Crystal record: HfW3NbC5 (I4mm)

This crystal was modelled from HfTa3NbC5 (I4mm; itself made from TaC by substitution) by replacing Ta by W.

Method
The geometry is from PBEsol (Quantum ESPRESSO, 50 Ry cutoff) under symmetry constraints. Values from the machine-learned potential MACE-MPA-0 follow a separate relaxation.

Computing times, on virtual CPUs of a shared server
Method | k-points | One run
PBEsol (Quantum ESPRESSO) | 9×9×9 | 3.3 min on 8 CPUs
r2SCAN (VASP) | 9×9×9 | not given
MACE-MPA-0 | n/a | under 1 s on 1 CPU
One run is the wall time to compute the 10-atom cell from scratch, at fixed geometry with those k-points, plus any analysis of its bands, orbitals and charges, which differs between methods.

A machine-learned potential finds that this structure, once disturbed, distorts and gains at least 11 meV per atom. The density of states is a broadened average over interpolated bands, and can be 20% or more from the value at the Fermi level itself. The formation energy's elemental references include diamond-cubic C.

Structure
The crystal is tetragonal, I4mm (No. 107), with a = 3.119 Å, c = 22.098 Å. Its sites are C 2a (0, 0, 0.8981), 2a (0, 0, 0.2973), 2a (0, 0, 0.7014), 2a (0, 0, 0.1017), 2a (0, 0, 0.5020); Nb 2a (0, 0, 0.3976); Hf 2a (0, 0, 0.0003); W 2a (0, 0, 0.8015), 2a (0, 0, 0.1978), 2a (0, 0, 0.6022).

Stability
At 0 K, MACE-MPA-0 finds a vibration that is very soft or unstable.

Properties
Property | Method and value
Formation energy (eV/atom) | PBEsol gives −0.201, MACE-MPA-0 gives −0.184
Volume per atom (Å³) | PBEsol gives 10.75, MACE-MPA-0 gives 11.05
Density of states at E_F (states/eV per atom) | PBEsol gives 0.42

It has no band gap in PBEsol.